Crystal record: BaSr2Mn3O9 (P63/mmc)

The starting structure is that of BaTiO3 (C2221), with Ti replaced by Mn, and the Ba on one of its sites replaced by Sr.

Method
VASP relaxed the atoms and the lattice in PBE+U, with PBE PAW potentials (O, Mn_pv, Sr_sv, Ba_sv_GW), a 520 eV cutoff, Gaussian smearing of 0.05 eV, U = 3.9 eV on Mn d and 5×5×2 k-points along the computed cell's own vectors. r2SCAN was run once at that geometry, with no U, from the same starting spins. The spins are collinear and spin–orbit coupling is left out, so no moment has an orbital part. An atom's moment is the part within a sphere round it, so the atoms' moments needn't add up to the cell's. In a test, such moments on V to Ni lay typically 0.2 to 0.4 μB from measured ordered moments. In a test, a search of spin orders like the one below ended with antiparallel spins for three in four known antiferromagnets, and with parallel ones for seven in eight ferromagnets.

Computing times, on virtual CPUs of a shared server
Method | k-points | Work | Runs | Total CPU time
PBE+U (VASP) | 5×5×2 | 1 cell of 30 atoms, relaxed | 7 | 4.7 h
r2SCAN (VASP) | 5×5×2 | 1 cell of 30 atoms, fixed geometry | 1 | 64 min
A total includes any relaxation, mostly from another method's geometry, and further runs for band edges, spin states, other properties or references, whose cells and meshes can differ.

The PBE+U formation energy is against the pure elements, each relaxed by the same method but with no U on Mn. It includes the fitted corrections of Wang et al. (2021) that the Materials Project uses: −0.687 eV for each O and −1.668 eV for each Mn. In a test on known compounds, such values lay typically 0.05 eV per atom from measured enthalpies, and over 0.18 in one case of ten. It doesn't show whether the crystal is stable against other compounds.

Structure
The crystal is hexagonal (P63/mmc). Its 30-atom cell in JSON:
{"lattice_angstrom": [[2.7788, -4.813, 0.0], [2.7788, 4.813, 0.0], [0.0, 0.0, 13.7407]], "species": ["O", "O", "O", "O", "O", "O", "O", "O", "O", "O", "O", "O", "O", "O", "O", "O", "O", "O", "Mn", "Mn", "Mn", "Mn", "Mn", "Mn", "Sr", "Sr", "Sr", "Sr", "Ba", "Ba"], "fractional": [[0.1667, 0.8333, 0.9211], [0.8333, 0.6665, 0.0789], [0.517, 0.0341, 0.25], [0.8333, 0.6665, 0.4211], [0.8333, 0.1667, 0.0789], [0.1667, 0.3335, 0.5789], [0.6665, 0.8333, 0.5789], [0.9659, 0.483, 0.25], [0.483, 0.517, 0.75], [0.1667, 0.8333, 0.5789], [0.3335, 0.1667, 0.0789], [0.517, 0.483, 0.25], [0.6665, 0.8333, 0.9211], [0.8333, 0.1667, 0.4211], [0.3335, 0.1667, 0.4211], [0.483, 0.9659, 0.75], [0.0341, 0.517, 0.75], [0.1667, 0.3335, 0.9211], [0.3333, 0.6667, 0.6568], [0.6667, 0.3333, 0.3432], [0.0, 0.0, 0.0], [0.3333, 0.6667, 0.8432], [0.0, 0.0, 0.5], [0.6667, 0.3333, 0.1568], [0.3333, 0.6667, 0.4178], [0.6667, 0.3333, 0.5822], [0.6667, 0.3333, 0.9178], [0.3333, 0.6667, 0.0822], [0.0, 0.0, 0.25], [0.0, 0.0, 0.75]]}

Spin moments in μB, in the same order of atoms:
PBE+U: −0.03 −0.03 0.00 0.03 −0.03 0.03 0.03 0.00 0.00 0.03 −0.03 0.00 −0.03 0.03 0.03 0.00 0.00 −0.03 2.99 2.99 3.00 −2.99 −3.00 −2.99 0.00 0.00 0.00 0.00 0.00 0.00
r2SCAN: −0.03 −0.03 0.00 0.03 −0.03 0.03 0.03 0.00 0.00 0.03 −0.03 0.00 −0.03 0.03 0.03 0.00 0.00 −0.03 2.76 2.76 2.75 −2.76 −2.75 −2.76 0.00 0.00 0.00 0.00 0.00 0.00

Results
Property | Method and value
Net spin moment of the 30-atom cell | PBE+U gives 0.00 μB, r2SCAN gives 0.00 μB
Formation energy | PBE+U gives −2.474 eV/atom
Volume | PBE+U gives 12.25 Å³ per atom

In PBE+U the state given has antiparallel spins that cancel, and a gap at the computed k-points. Its spins started with sizes of 5 μB on Mn. The crystal was first relaxed from a start with parallel spins, and two other patterns of signs were then tried at that geometry. The lower lay 33 meV per atom of Mn below the first state, so it was relaxed in its turn and is the one given. The first had parallel spins, with a net moment of 18.00 μB for this cell. An order that wasn't tried may lie lower. The relaxation kept the symmetry of the atoms and their starting spins. Any distortions of under 0.02 Å were then averaged out. The crystal started in the space group C2221 and ended in P63/mmc. That change may belong to this one state at 0 K, and need not be seen in a sample.